Relaxed structures: OsO2

Shear strain was applied to OsO2 between [110] and [001]. The strain is the decrease of the right angle between them, in hundredths of a radian. Only the atoms relaxed in the strained cells.

OsO2 (P42/mnm), relaxed in r2SCAN (our DFT code):
{"group": "P4_2/mnm", "cell": {"a": 4.466, "c": 3.193}, "sites": [["O", "4f", 0.1919, 0.8081, 0.5], ["Os", "2a", 0, 0, 0]]}

OsO2 (P42/mnm), relaxed in optB86b-vdW (VASP):
{"group": "P4_2/mnm", "cell": {"a": 4.493, "c": 3.218}, "sites": [["O", "4f", 0.1913, 0.8087, 0.5], ["Os", "2a", 0, 0, 0]]}

OsO2 (P42/mnm), relaxed in r2SCAN+SOC (our DFT code):
{"group": "P4_2/mnm", "cell": {"a": 4.478, "c": 3.193}, "sites": [["O", "4f", 0.1916, 0.8084, 0.5], ["Os", "2a", 0, 0, 0]]}

OsO2 (P42/mnm), relaxed in r2SCAN-L (VASP):
{"group": "P4_2/mnm", "cell": {"a": 4.498, "c": 3.224}, "sites": [["O", "4f", 0.1915, 0.8085, 0.5], ["Os", "2a", 0, 0, 0]]}

OsO2 (P42/mnm), +1.8% shear strain between [110] and [001], relaxed in r2SCAN (our DFT code):
{"group": "C2/m", "cell": {"a": 6.317, "b": 6.316, "c": 3.194, "beta": 91.03}, "sites": [["O", "4h", 0, 0.1919, 0.5], ["O", "4i", 0.1919, 0.5, 0.0045], ["Os", "2a", 0, 0, 0], ["Os", "2d", 0, 0.5, 0.5]]}

OsO2 (P42/mnm), +1.8% shear strain between [110] and [001], relaxed in PBEsol (our DFT code):
{"group": "C2/m", "cell": {"a": 6.299, "b": 6.299, "c": 3.181, "beta": 91.03}, "sites": [["O", "4h", 0, 0.1912, 0.5], ["O", "4i", 0.1912, 0.5, 0.0049], ["Os", "2a", 0, 0, 0], ["Os", "2d", 0, 0.5, 0.5]]}

OsO2 (P42/mnm), +1.8% shear strain between [110] and [001], relaxed in r2SCAN+SOC (our DFT code):
{"group": "C2/m", "cell": {"a": 6.333, "b": 6.333, "c": 3.193, "beta": 91.03}, "sites": [["O", "4h", 0, 0.1917, 0.5], ["O", "4i", 0.1916, 0.5, 0.0045], ["Os", "2a", 0, 0, 0], ["Os", "2d", 0, 0.5, 0.5]]}

OsO2 (P42/mnm), +1.8% shear strain between [110] and [001], relaxed in r2SCAN-L (VASP):
{"group": "C2/m", "cell": {"a": 6.361, "b": 6.361, "c": 3.224, "beta": 91.03}, "sites": [["O", "4h", 0, 0.1915, 0.5], ["O", "4i", 0.1915, 0.5, 0.0046], ["Os", "2a", 0, 0, 0], ["Os", "2d", 0, 0.5, 0.5]]}

OsO2 (P42/mnm), +3.6% shear strain between [110] and [001], relaxed in r2SCAN (our DFT code):
{"group": "C2/m", "cell": {"a": 6.317, "b": 6.316, "c": 3.194, "beta": 92.06}, "sites": [["O", "4h", 0, 0.1919, 0.5], ["O", "4i", 0.1919, 0.5, 0.009], ["Os", "2a", 0, 0, 0], ["Os", "2d", 0, 0.5, 0.5]]}

OsO2 (P42/mnm), +3.6% shear strain between [110] and [001], relaxed in PBEsol (our DFT code):
{"group": "C2/m", "cell": {"a": 6.3, "b": 6.299, "c": 3.182, "beta": 92.06}, "sites": [["O", "4h", 0, 0.1913, 0.5], ["O", "4i", 0.1912, 0.5, 0.0098], ["Os", "2a", 0, 0, 0], ["Os", "2d", 0, 0.5, 0.5]]}

OsO2 (P42/mnm), +3.6% shear strain between [110] and [001], relaxed in r2SCAN+SOC (our DFT code):
{"group": "C2/m", "cell": {"a": 6.334, "b": 6.333, "c": 3.194, "beta": 92.06}, "sites": [["O", "4h", 0, 0.1917, 0.5], ["O", "4i", 0.1917, 0.5, 0.0089], ["Os", "2a", 0, 0, 0], ["Os", "2d", 0, 0.5, 0.5]]}

OsO2 (P42/mnm), +3.6% shear strain between [110] and [001], relaxed in r2SCAN-L (VASP):
{"group": "C2/m", "cell": {"a": 6.362, "b": 6.361, "c": 3.225, "beta": 92.06}, "sites": [["O", "4h", 0, 0.1915, 0.5], ["O", "4i", 0.1915, 0.5, 0.0092], ["Os", "2a", 0, 0, 0], ["Os", "2d", 0, 0.5, 0.5]]}

OsO2 (P42/mnm), +5.4% shear strain between [110] and [001], relaxed in r2SCAN (our DFT code):
{"group": "C2/m", "cell": {"a": 6.319, "b": 6.316, "c": 3.195, "beta": 93.09}, "sites": [["O", "4h", 0, 0.192, 0.5], ["O", "4i", 0.1919, 0.5, 0.0134], ["Os", "2a", 0, 0, 0], ["Os", "2d", 0, 0.5, 0.5]]}

OsO2 (P42/mnm), +5.4% shear strain between [110] and [001], relaxed in PBEsol (our DFT code):
{"group": "C2/m", "cell": {"a": 6.301, "b": 6.299, "c": 3.183, "beta": 93.09}, "sites": [["O", "4h", 0, 0.1913, 0.5], ["O", "4i", 0.1912, 0.5, 0.0146], ["Os", "2a", 0, 0, 0], ["Os", "2d", 0, 0.5, 0.5]]}

OsO2 (P42/mnm), +5.4% shear strain between [110] and [001], relaxed in optB86b-vdW (VASP):
{"group": "C2/m", "cell": {"a": 6.357, "b": 6.354, "c": 3.219, "beta": 93.09}, "sites": [["O", "4h", 0, 0.1914, 0.5], ["O", "4i", 0.1913, 0.5, 0.0144], ["Os", "2a", 0, 0, 0], ["Os", "2d", 0, 0.5, 0.5]]}

OsO2 (P42/mnm), +5.4% shear strain between [110] and [001], relaxed in r2SCAN+SOC (our DFT code):
{"group": "C2/m", "cell": {"a": 6.335, "b": 6.333, "c": 3.194, "beta": 93.09}, "sites": [["O", "4h", 0, 0.1918, 0.5], ["O", "4i", 0.1917, 0.5, 0.0134], ["Os", "2a", 0, 0, 0], ["Os", "2d", 0, 0.5, 0.5]]}

OsO2 (P42/mnm), +5.4% shear strain between [110] and [001], relaxed in r2SCAN-L (VASP):
{"group": "C2/m", "cell": {"a": 6.363, "b": 6.361, "c": 3.225, "beta": 93.09}, "sites": [["O", "4h", 0, 0.1916, 0.5], ["O", "4i", 0.1915, 0.5, 0.0138], ["Os", "2a", 0, 0, 0], ["Os", "2d", 0, 0.5, 0.5]]}
